Cd2CrMoO8 (I-4m2)

This crystal was modelled from CaCrO4 (I41/amd) by replacing 50% of the Cr by Mo in an ordered pattern, then replacing Ca by Cd.

The geometry is from r2SCAN (VASP, 520 eV cutoff) under symmetry constraints. Values from PBE (VASP) and the machine-learned potential MACE-MPA-0 follow a separate relaxation.

Computing times, on virtual CPUs of a shared server
Method | k-points | One run
r2SCAN (VASP) | 5×5×5 | not given
r2SCAN (GPAW) | 5×5×5 | 11 min on 8 CPUs
PBE (VASP) | 5×5×5 | not given
MS2 (GPAW) | 5×5×5 | 12 min on 8 CPUs
MACE-MPA-0 | n/a | under 1 s on 1 CPU
One run is the wall time to compute the 12-atom cell from scratch, at fixed geometry with those k-points, plus any analysis of its bands, orbitals and charges, which differs between methods.

The properties listed below are for a state without spin. Of similar compositions that were left so, about one in seven turned out to have a magnetic state that lies lower, so the missing moment may come from the set-up.

The crystal is tetragonal, I-4m2 (No. 119), with a = 7.097 Å, c = 6.551 Å. Its sites are O 8i (0.312, 0, 0.100), 8i (0, 0.196, 0.333); Cd 2c (0, 1/2, 1/4), 2a (0, 0, 0); Mo 2b (0, 0, 1/2); Cr 2d (1/2, 0, 1/4). Cr has 4 O at 1.66 Å; Cd has 8 O at 2.23 to 2.65 Å; Mo has 4 O at 1.77 Å.

Method | Band gap (eV) | Formation energy (eV/atom) | Volume per atom (Å³) | Harmonic-mean hole mass (m_e)
r2SCAN | 2.78 | −1.754 | 13.75 | 3.57
PBE | 2.55 | −1.639 | 14.22 | 3.96
MACE-MPA-0 | n/a | n/a | 14.40 | n/a

In r2SCAN the gap is nearly direct; the valence edge is mainly O p; the conduction edge is mainly Cr d.

At 0 K, MACE-MPA-0 finds it unstable, with imaginary vibration at the zone centre (down to 33i cm⁻¹).